Orthorhombic MnPtPd2Fe4 from first principles

MnPtPd2Fe4 was derived from MnPtPd2Ni4 (Pmmm; itself made from MnNi3 by substitution) by replacing Ni by Fe.

PBE: plane-wave DFT (VASP), gave the structure
MACE-MPA-0: machine-learned potential, relaxed for itself
LDA (VWN): all-electron DFT (FLEUR), at the PBE geometry

Computing times, on virtual CPUs of a shared server
Method | k-points | One run
PBE (VASP) | 11×11×5 | not given
LDA (VWN) (FLEUR) | 11×11×5 | 12 min on 4 CPUs
MACE-MPA-0 | n/a | under 1 s on 1 CPU
One run is the wall time to compute the 8-atom cell from scratch, at fixed geometry with those k-points, plus any analysis of its bands, orbitals and charges, which differs between methods.

The density of states is a broadened average over interpolated bands, and can be 20% or more from the value at the Fermi level itself. The formation energy's elemental references include antiferromagnetic fcc Mn. Bulk MnPtPd2Fe4 was computed with parallel spins. At its relaxed geometry under PBE, one antiparallel start ends about 180 meV per magnetic atom higher, and no other order was tried.

{"space_group": "Pmmm (No. 47)", "abc_angstrom": [3.737, 3.848, 7.656], "angles": [90, 90, 90], "sites": [["Mn", "1c", 0, 0, 0.5], ["Fe", "1f", 0.5, 0.5, 0], ["Fe", "2r", 0, 0.5, 0.2465], ["Fe", "1h", 0.5, 0.5, 0.5], ["Pd", "2s", 0.5, 0, 0.2571], ["Pt", "1a", 0, 0, 0]]}

Property | PBE | MACE-MPA-0 | LDA (VWN)
Formation energy (eV/atom) | −0.011 | −0.036 | n/a
Spin moment per atom (μB) | 2.00 | n/a | 1.95
Volume per atom (Å³) | 13.76 | 13.69 | n/a
Bulk modulus (GPa) | n/a | 154 | n/a
Density of states at E_F (states/eV per atom) | 0.83 | n/a | 0.99

It has no band gap in PBE.

At 0 K, MACE-MPA-0 finds no imaginary vibration in a supercell of 32 atoms.